Crystal record: KAg2BN2 (I4/mmm)

This crystal was modelled from KLi2BN2 (I4/mmm; itself made from KNa2BN2 by substitution) by replacing Li by Ag.

Method
The geometry is from LDA (VASP, 520 eV cutoff) under symmetry constraints. Values from the machine-learned potential PET-OMat-S, r2SCAN (VASP) and PBE (Quantum ESPRESSO) follow a separate relaxation.

Computing times, on virtual CPUs of a shared server
Method | k-points | One run
LDA (VASP) | 10×10×10 | not given
PBE (Quantum ESPRESSO) | 10×10×10 | 1.8 min on 6 CPUs
r2SCAN (VASP) | 10×10×10 | not given
PET-OMat-S | n/a | under 1 s on 1 CPU
One run is the wall time to compute the 6-atom cell from scratch, at fixed geometry with those k-points, plus any analysis of its bands, orbitals and charges, which differs between methods.

A machine-learned potential finds that this structure, once disturbed, distorts and gains at least 127 meV per atom. The density of states is a broadened average over interpolated bands, and can be 20% or more from the value at the Fermi level itself. The orbitals' densities at the program's own Fermi level add up to more than the LDA density of states. Two such values in three are over 10% too low, and some by half.

Structure
The crystal is tetragonal (I4/mmm). Its primitive cell in JSON:
{"lattice_angstrom": [[-1.4707, -2.4436, -2.852], [-1.4707, -2.4436, 2.852], [-2.9459, 5.1018, 0.0]], "species": ["Ag", "Ag", "B", "N", "N", "K"], "fractional": [[0.25, 0.75, 0.5], [0.75, 0.25, 0.5], [0.0, 0.0, 0.0], [0.1295, 0.1295, 0.2591], [0.8705, 0.8705, 0.7409], [0.5, 0.5, 0.0]]}

Stability
At 0 K, LDA finds a vibration that is very soft or unstable.

Properties
Formation energy (eV/atom): LDA gives −0.047, PET-OMat-S gives 0.046, r2SCAN gives −0.017
Volume per atom (Å³): LDA gives 13.98, PET-OMat-S gives 15.50, r2SCAN gives 15.11, PBE gives 15.48
Bulk modulus (GPa): LDA gives 95
Density of states at E_F (states/eV per atom): LDA gives 0.06, r2SCAN gives 0.03, PBE gives 0.08
Shear modulus (GPa): LDA gives 9
Highest phonon at Γ (cm⁻¹): LDA gives 1687, PET-OMat-S gives 1617

It has no band gap in LDA, and the states at the Fermi level are mainly N p and Ag d.